Relaxed structures: AuAg2In

In AuAg2In, every Ag atom was replaced by Cu, Pd or Sn. Each began in the structure of AuAg2In, and the atoms and the lattice relaxed within its symmetry.

AuAg2In (P4/mmm), relaxed in LDA (Quantum ESPRESSO):
{"group": "P4/mmm", "cell": {"a": 4.036, "c": 4.182}, "sites": [["Ag", "2f", 0, 0.5, 0], ["Au", "1d", 0.5, 0.5, 0.5], ["In", "1b", 0, 0, 0.5]]}

AuAg2In (P4/mmm), relaxed in MS0 (VASP):
{"group": "P4/mmm", "cell": {"a": 4.084, "c": 4.275}, "sites": [["Ag", "2f", 0, 0.5, 0], ["Au", "1d", 0.5, 0.5, 0.5], ["In", "1b", 0, 0, 0.5]]}

AuCu2In (P4/mmm), unstable to distortion according to a learned potential, relaxed in r2SCAN (VASP):
{"group": "P4/mmm", "cell": {"a": 4.076, "c": 3.704}, "sites": [["Au", "1d", 0.5, 0.5, 0.5], ["Cu", "2f", 0, 0.5, 0], ["In", "1b", 0, 0, 0.5]]}

AuCu2In (P4/mmm), unstable to distortion according to a learned potential, relaxed in PBEsol (VASP):
{"group": "P4/mmm", "cell": {"a": 4.05, "c": 3.676}, "sites": [["Au", "1d", 0.5, 0.5, 0.5], ["Cu", "2f", 0, 0.5, 0], ["In", "1b", 0, 0, 0.5]]}

AuCu2In (P4/mmm), unstable to distortion according to a learned potential, relaxed in LDA (Quantum ESPRESSO):
{"group": "P4/mmm", "cell": {"a": 4.018, "c": 3.595}, "sites": [["Au", "1d", 0.5, 0.5, 0.5], ["Cu", "2f", 0, 0.5, 0], ["In", "1b", 0, 0, 0.5]]}

AuPd2In (P4/mmm), relaxed in MS0 (VASP):
{"group": "P4/mmm", "cell": {"a": 4.099, "c": 3.857}, "sites": [["Au", "1d", 0.5, 0.5, 0.5], ["In", "1b", 0, 0, 0.5], ["Pd", "2f", 0, 0.5, 0]]}

AuSn2In (P4/mmm), unstable to distortion according to a learned potential, relaxed in r2SCAN (VASP):
{"group": "P4/mmm", "cell": {"a": 4.701, "c": 4.335}, "sites": [["Au", "1d", 0.5, 0.5, 0.5], ["In", "1b", 0, 0, 0.5], ["Sn", "2f", 0, 0.5, 0]]}

AuSn2In (P4/mmm), unstable to distortion according to a learned potential, relaxed in PBEsol (VASP):
{"group": "P4/mmm", "cell": {"a": 4.664, "c": 4.271}, "sites": [["Au", "1d", 0.5, 0.5, 0.5], ["In", "1b", 0, 0, 0.5], ["Sn", "2f", 0, 0.5, 0]]}

AuSn2In (P4/mmm), unstable to distortion according to a learned potential, relaxed in LDA (Quantum ESPRESSO):
{"group": "P4/mmm", "cell": {"a": 4.615, "c": 4.212}, "sites": [["Au", "1d", 0.5, 0.5, 0.5], ["In", "1b", 0, 0, 0.5], ["Sn", "2f", 0, 0.5, 0]]}

AuCu2In (P4/mmm), held on the lattice of AuAg2In, relaxed in r2SCAN (VASP):
{"group": "P4/mmm", "cell": {"a": 4.115, "c": 4.342}, "sites": [["Au", "1d", 0.5, 0.5, 0.5], ["Cu", "2f", 0, 0.5, 0], ["In", "1b", 0, 0, 0.5]]}

AuCu2In (P4/mmm), held on the lattice of AuAg2In, relaxed in PBEsol (VASP):
{"group": "P4/mmm", "cell": {"a": 4.084, "c": 4.259}, "sites": [["Au", "1d", 0.5, 0.5, 0.5], ["Cu", "2f", 0, 0.5, 0], ["In", "1b", 0, 0, 0.5]]}

AuCu2In (P4/mmm), held on the lattice of AuAg2In, relaxed in LDA (Quantum ESPRESSO):
{"group": "P4/mmm", "cell": {"a": 4.036, "c": 4.182}, "sites": [["Au", "1d", 0.5, 0.5, 0.5], ["Cu", "2f", 0, 0.5, 0], ["In", "1b", 0, 0, 0.5]]}
